Relaxed structures: ZnS

A uniaxial stress strained ZnS along [111]. Positive strain is tensile. The atoms and the rest of the lattice relaxed, so that the only stress is the imposed one.

ZnS (F-43m), -2% uniaxial strain along [111], relaxed in PBEsol (VASP):
{"group": "R3m", "cell": {"a": 3.808, "c": 9.096}, "sites": [["S", "3a", 0, 0, 0.7484], ["Zn", "3a", 0, 0, 0.0016]]}

ZnS (F-43m), +2% uniaxial strain along [111], relaxed in PBEsol (VASP):
{"group": "R3m", "cell": {"a": 3.771, "c": 9.467}, "sites": [["S", "3a", 0, 0, 0.2486], ["Zn", "3a", 0, 0, 0.0014]]}

ZnS (F-43m), +2% uniaxial strain along [111], other dimensions held, relaxed in PBEsol (VASP):
{"group": "R3m", "cell": {"a": 3.789, "c": 9.467}, "sites": [["S", "3a", 0, 0, 0.2489], ["Zn", "3a", 0, 0, 0.0011]]}
